Relaxed structures: BaGa2B2O7

Biaxial strain was applied to BaGa2B2O7 in the (001) plane. Positive strain is tensile. The atoms and the rest of the lattice relaxed, so that the only stress is the imposed one.

BaGa2B2O7 (Cmcm), relaxed in HSE06 (VASP):
{"group": "Cmcm", "cell": {"a": 11.791, "b": 8.701, "c": 5.841}, "sites": [["B", "8g", 0.1109, 0.3953, 0.75], ["Ba", "4c", 0, 0.1938, 0.25], ["Ga", "8g", 0.2081, 0.0811, 0.75], ["O", "4c", 0, 0.3382, 0.75], ["O", "8e", 0.1342, 0, 0], ["O", "8g", 0.1349, 0.451, 0.25], ["O", "8g", 0.1965, 0.2922, 0.75]]}

BaGa2B2O7 (Cmcm), relaxed in PBEsol (VASP):
{"group": "Cmcm", "cell": {"a": 11.727, "b": 8.685, "c": 5.785}, "sites": [["B", "8g", 0.1111, 0.3948, 0.75], ["Ba", "4c", 0, 0.1926, 0.25], ["Ga", "8g", 0.2089, 0.0816, 0.75], ["O", "4c", 0, 0.3337, 0.75], ["O", "8e", 0.1321, 0, 0], ["O", "8g", 0.1327, 0.4497, 0.25], ["O", "8g", 0.1998, 0.294, 0.75]]}

BaGa2B2O7 (Cmcm), -1.5% biaxial strain in the (001) plane, relaxed in HSE06 (VASP):
{"group": "Cmcm", "cell": {"a": 11.615, "b": 8.57, "c": 5.905}, "sites": [["B", "8g", 0.1108, 0.3924, 0.75], ["Ba", "4c", 0, 0.1933, 0.25], ["Ga", "8g", 0.2089, 0.0787, 0.75], ["O", "4c", 0, 0.3297, 0.75], ["O", "8e", 0.1344, 0, 0], ["O", "8g", 0.1319, 0.4513, 0.25], ["O", "8g", 0.2004, 0.2925, 0.75]]}

BaGa2B2O7 (Cmcm), -1.5% biaxial strain in the (001) plane, relaxed in PBEsol (VASP):
{"group": "Cmcm", "cell": {"a": 11.551, "b": 8.555, "c": 5.855}, "sites": [["B", "8g", 0.111, 0.3915, 0.75], ["Ba", "4c", 0, 0.1924, 0.25], ["Ga", "8g", 0.2095, 0.0788, 0.75], ["O", "4c", 0, 0.3251, 0.75], ["O", "8e", 0.1322, 0, 0], ["O", "8g", 0.1298, 0.4504, 0.25], ["O", "8g", 0.2036, 0.294, 0.75]]}

BaGa2B2O7 (Cmcm), -1.5% biaxial strain in the (001) plane, relaxed in r2SCAN (VASP):
{"group": "Cmcm", "cell": {"a": 11.561, "b": 8.608, "c": 5.88}, "sites": [["B", "8g", 0.1112, 0.391, 0.25], ["Ba", "4c", 0, 0.1943, 0.75], ["Ga", "8g", 0.209, 0.0789, 0.25], ["O", "4c", 0, 0.3265, 0.25], ["O", "8e", 0.1332, 0, 0], ["O", "8g", 0.1306, 0.4526, 0.75], ["O", "8g", 0.2024, 0.2928, 0.25]]}

BaGa2B2O7 (Cmcm), -3% biaxial strain in the (001) plane, relaxed in HSE06 (VASP):
{"group": "Cmcm", "cell": {"a": 11.438, "b": 8.44, "c": 5.976}, "sites": [["B", "8g", 0.1106, 0.3888, 0.25], ["Ba", "4c", 0, 0.1928, 0.75], ["Ga", "8g", 0.2097, 0.0756, 0.25], ["O", "4c", 0, 0.3206, 0.25], ["O", "8e", 0.1347, 0, 0], ["O", "8g", 0.1288, 0.4523, 0.75], ["O", "8g", 0.2042, 0.2924, 0.25]]}

BaGa2B2O7 (Cmcm), -3% biaxial strain in the (001) plane, relaxed in PBEsol (VASP):
{"group": "Cmcm", "cell": {"a": 11.375, "b": 8.425, "c": 5.932}, "sites": [["B", "8g", 0.1108, 0.3875, 0.75], ["Ba", "4c", 0, 0.1921, 0.25], ["Ga", "8g", 0.2103, 0.0753, 0.75], ["O", "4c", 0, 0.3157, 0.75], ["O", "8e", 0.1324, 0, 0], ["O", "8g", 0.1267, 0.4519, 0.25], ["O", "8g", 0.2073, 0.2934, 0.75]]}

BaGa2B2O7 (Cmcm), -3% biaxial strain in the (001) plane, relaxed in r2SCAN (VASP):
{"group": "Cmcm", "cell": {"a": 11.385, "b": 8.477, "c": 5.953}, "sites": [["B", "8g", 0.111, 0.3871, 0.25], ["Ba", "4c", 0, 0.1938, 0.75], ["Ga", "8g", 0.2099, 0.0757, 0.25], ["O", "4c", 0, 0.3171, 0.25], ["O", "8e", 0.1336, 0, 0], ["O", "8g", 0.1275, 0.454, 0.75], ["O", "8g", 0.2063, 0.2924, 0.25]]}

BaGa2B2O7 (Cmcm), -4.5% biaxial strain in the (001) plane, relaxed in HSE06 (VASP):
{"group": "Cmcm", "cell": {"a": 11.261, "b": 8.309, "c": 6.052}, "sites": [["B", "8g", 0.1105, 0.3845, 0.25], ["Ba", "4c", 0, 0.1924, 0.75], ["Ga", "8g", 0.2105, 0.0718, 0.25], ["O", "4c", 0, 0.3109, 0.25], ["O", "8e", 0.135, 0, 0], ["O", "8g", 0.1257, 0.454, 0.75], ["O", "8g", 0.208, 0.2917, 0.25]]}

BaGa2B2O7 (Cmcm), -4.5% biaxial strain in the (001) plane, relaxed in PBEsol (VASP):
{"group": "Cmcm", "cell": {"a": 11.199, "b": 8.294, "c": 6.016}, "sites": [["B", "8g", 0.1106, 0.3829, 0.25], ["Ba", "4c", 0, 0.1919, 0.75], ["Ga", "8g", 0.211, 0.0712, 0.25], ["O", "4c", 0, 0.3058, 0.25], ["O", "8e", 0.1327, 0, 0], ["O", "8g", 0.1237, 0.4541, 0.75], ["O", "8g", 0.211, 0.2924, 0.25]]}

BaGa2B2O7 (Cmcm), -4.5% biaxial strain in the (001) plane, relaxed in r2SCAN (VASP):
{"group": "Cmcm", "cell": {"a": 11.209, "b": 8.346, "c": 6.038}, "sites": [["B", "8g", 0.1109, 0.3824, 0.25], ["Ba", "4c", 0, 0.1938, 0.75], ["Ga", "8g", 0.2106, 0.0714, 0.25], ["O", "4c", 0, 0.3072, 0.25], ["O", "8e", 0.1338, 0, 0], ["O", "8g", 0.1245, 0.4563, 0.75], ["O", "8g", 0.21, 0.2913, 0.25]]}

BaGa2B2O7 (Cmcm), -4.5% biaxial strain in the (001) plane, other dimensions held, relaxed in HSE06 (VASP):
{"group": "Cmcm", "cell": {"a": 11.261, "b": 8.309, "c": 5.842}, "sites": [["B", "8g", 0.1103, 0.3877, 0.25], ["Ba", "4c", 0, 0.191, 0.75], ["Ga", "8g", 0.2113, 0.076, 0.25], ["O", "4c", 0, 0.3138, 0.25], ["O", "8e", 0.1333, 0, 0], ["O", "8g", 0.1254, 0.4511, 0.75], ["O", "8g", 0.2077, 0.295, 0.25]]}

BaGa2B2O7 (Cmcm), -4.5% biaxial strain in the (001) plane, other dimensions held, relaxed in PBEsol (VASP):
{"group": "Cmcm", "cell": {"a": 11.199, "b": 8.294, "c": 5.785}, "sites": [["B", "8g", 0.1104, 0.3861, 0.25], ["Ba", "4c", 0, 0.1908, 0.75], ["Ga", "8g", 0.212, 0.0758, 0.25], ["O", "4c", 0, 0.3088, 0.25], ["O", "8e", 0.131, 0, 0], ["O", "8g", 0.1234, 0.451, 0.75], ["O", "8g", 0.2107, 0.296, 0.25]]}

BaGa2B2O7 (Cmcm), -4.5% biaxial strain in the (001) plane, other dimensions held, relaxed in r2SCAN (VASP):
{"group": "Cmcm", "cell": {"a": 11.209, "b": 8.346, "c": 5.813}, "sites": [["B", "8g", 0.1107, 0.386, 0.25], ["Ba", "4c", 0, 0.1924, 0.75], ["Ga", "8g", 0.2114, 0.0761, 0.25], ["O", "4c", 0, 0.3106, 0.25], ["O", "8e", 0.132, 0, 0], ["O", "8g", 0.1243, 0.453, 0.75], ["O", "8g", 0.2097, 0.295, 0.25]]}
